Relaxed structures: ZrNbCN

One point defect at a time was put into ZrNbCN: Zr vacancy; Nb vacancy; N interstitial. The perfect cell has 36 atoms. Its lattice was held, and the atoms relaxed.

ZrNbCN (P3m1), relaxed in r2SCAN (VASP):
{"group": "P3m1", "cell": {"a": 3.14, "c": 5.464}, "sites": [["C", "1a", 0, 0, 0.5104], ["N", "1a", 0, 0, 0.9916], ["Nb", "1c", "2/3", "1/3", 0.7424], ["Zr", "1b", "1/3", "2/3", 0.2557]]}

A neutral Zr vacancy in ZrNbCN (P3m1), 36-atom cell, relaxed in r2SCAN (VASP):
{"group": "R3m", "cell": {"a": 9.421, "c": 16.393}, "sites": [["C", "9b", 0.1065, 0.5532, 0.7157], ["C", "9b", 0.1079, 0.554, 0.3865], ["C", "9b", 0.1104, 0.5552, 0.0524], ["N", "9b", 0.0995, 0.5497, 0.8943], ["N", "9b", 0.1076, 0.5538, 0.5574], ["N", "9b", 0.1107, 0.5554, 0.2253], ["Nb", "9b", 0.2169, 0.1084, 0.3055], ["Nb", "9b", 0.2184, 0.1092, 0.9758], ["Nb", "9b", 0.2202, 0.1101, 0.6423], ["Zr", "3a", 0, 0, 0.4698], ["Zr", "3a", 0, 0, 0.8044], ["Zr", "18c", 0.0028, 0.3277, 0.1372]]}

A neutral Zr vacancy in ZrNbCN (P3m1), 36-atom cell, relaxed in PBEsol (VASP):
{"group": "R3m", "cell": {"a": 9.361, "c": 16.234}, "sites": [["C", "9b", 0.1079, 0.554, 0.7159], ["C", "9b", 0.1086, 0.5543, 0.3863], ["C", "9b", 0.1105, 0.5552, 0.0523], ["N", "9b", 0.1021, 0.551, 0.8943], ["N", "9b", 0.1081, 0.5541, 0.558], ["N", "9b", 0.1106, 0.5553, 0.2257], ["Nb", "9b", 0.2178, 0.1089, 0.305], ["Nb", "9b", 0.2197, 0.1098, 0.9751], ["Nb", "9b", 0.2205, 0.1102, 0.6415], ["Zr", "3a", 0, 0, 0.4699], ["Zr", "3a", 0, 0, 0.805], ["Zr", "18c", 0.0027, 0.328, 0.1376]]}

A neutral Nb vacancy in ZrNbCN (P3m1), 36-atom cell, relaxed in r2SCAN (VASP):
{"group": "R3m", "cell": {"a": 9.421, "c": 16.393}, "sites": [["C", "9b", 0.2175, 0.4349, 0.6093], ["C", "9b", 0.2204, 0.4408, 0.9389], ["C", "9b", 0.222, 0.111, 0.6086], ["N", "9b", 0.2134, 0.4269, 0.4445], ["N", "9b", 0.2197, 0.1099, 0.4461], ["N", "9b", 0.2206, 0.4411, 0.7811], ["Nb", "3a", 0, 0, 0.1954], ["Nb", "3a", 0, 0, 0.5322], ["Nb", "18c", 0.002, 0.3393, 0.1976], ["Zr", "9b", 0.1082, 0.2164, 0.6982], ["Zr", "9b", 0.1093, 0.2186, 0.0219], ["Zr", "9b", 0.1097, 0.2194, 0.3595]]}

A neutral Nb vacancy in ZrNbCN (P3m1), 36-atom cell, relaxed in PBEsol (VASP):
{"group": "R3m", "cell": {"a": 9.361, "c": 16.234}, "sites": [["C", "9b", 0.2183, 0.4366, 0.9422], ["C", "9b", 0.221, 0.4421, 0.2723], ["C", "9b", 0.2218, 0.1109, 0.9417], ["N", "9b", 0.2146, 0.4292, 0.7787], ["N", "9b", 0.2203, 0.1101, 0.7799], ["N", "9b", 0.2209, 0.4419, 0.1148], ["Nb", "3a", 0, 0, 0.5281], ["Nb", "3a", 0, 0, 0.8647], ["Nb", "18c", 0.001, 0.3382, 0.5302], ["Zr", "9b", 0.1084, 0.2168, 0.0314], ["Zr", "9b", 0.1097, 0.2195, 0.356], ["Zr", "9b", 0.1098, 0.2195, 0.693]]}

A neutral N interstitial in ZrNbCN (P3m1), 36-atom cell, relaxed in r2SCAN (VASP):
37
Lattice="4.7107 -2.7197 5.4643 0 -5.4394 -5.4643 4.7107 2.7197 -5.4643" pbc="T T T"
C 4.777 -2.703 -8.223
N 5.874 -2.07 -7.609
Zr 6.375 -3.822 -6.751
Zr 3.16 -3.637 -6.845
Zr 4.607 -0.76 -6.751
N 4.686 -2.756 -5.418
N 1.578 -2.738 -5.433
N 7.849 -2.747 -5.42
N 6.275 -0.021 -5.42
N 4.714 2.7 -5.423
Nb 4.723 -4.565 -4.064
Nb 1.598 -4.539 -4.136
Nb 7.854 -4.532 -4.052
Nb 3.137 -1.819 -4.064
Nb 6.262 -1.846 -4.058
Nb 4.731 0.876 -4.052
C 3.267 -5.533 -2.863
C 1.571 -2.596 -2.863
C 6.303 -5.451 -2.788
C 4.679 -2.76 -2.794
C 7.825 -2.727 -2.796
C 6.281 -0.052 -2.796
C 3.161 -0.008 -2.788
Zr 3.046 -3.702 -1.457
Zr 4.731 -6.38 -1.404
Zr 6.243 -3.653 -1.405
Zr 4.688 -0.959 -1.405
Zr 1.57 -0.905 -1.404
Zr 7.865 -0.921 -1.407
N 4.666 -2.768 0.009
N 3.147 -0.017 0.031
N 7.789 -2.705 0.083
N 6.282 -0.094 0.083
Nb 4.697 -4.549 1.388
Nb 3.138 -1.849 1.388
Nb 6.285 -1.833 1.407
C 4.707 -2.744 2.654

A neutral N interstitial in ZrNbCN (P3m1), 36-atom cell, relaxed in PBEsol (VASP):
37
Lattice="4.6804 -2.7022 5.4114 0 -5.4044 -5.4114 4.6804 2.7022 -5.4114" pbc="T T T"
N 4.682 -2.723 -10.775
C 4.762 -2.677 -8.14
N 5.861 -2.042 -7.542
Zr 3.145 -3.61 -6.779
Zr 6.329 -3.799 -6.682
Zr 4.574 -0.758 -6.682
N 3.128 -5.42 -5.377
N 1.569 -2.72 -5.377
N 4.666 -2.732 -5.369
N 7.797 -2.73 -5.36
N 6.234 -0.022 -5.36
Nb 1.595 -4.506 -4.115
Nb 4.691 -4.537 -4.034
Nb 7.804 -4.506 -4.024
Nb 3.116 -1.808 -4.034
Nb 6.221 -1.835 -4.03
Nb 4.699 0.873 -4.024
C 3.237 -5.499 -2.836
C 6.26 -5.418 -2.764
C 4.649 -2.742 -2.771
C 7.772 -2.711 -2.772
C 1.555 -2.587 -2.836
C 6.238 -0.053 -2.772
C 3.137 -0.009 -2.764
Zr 4.698 -6.336 -1.382
Zr 3.032 -3.676 -1.43
Zr 6.204 -3.629 -1.384
Zr 4.658 -0.952 -1.384
Zr 1.561 -0.902 -1.382
Zr 7.808 -0.918 -1.384
N 4.636 -2.749 0.02
N 7.737 -2.684 0.091
N 6.243 -0.097 0.091
Nb 4.663 -4.523 1.366
Nb 3.114 -1.839 1.366
Nb 6.237 -1.825 1.387
C 4.673 -2.728 2.63
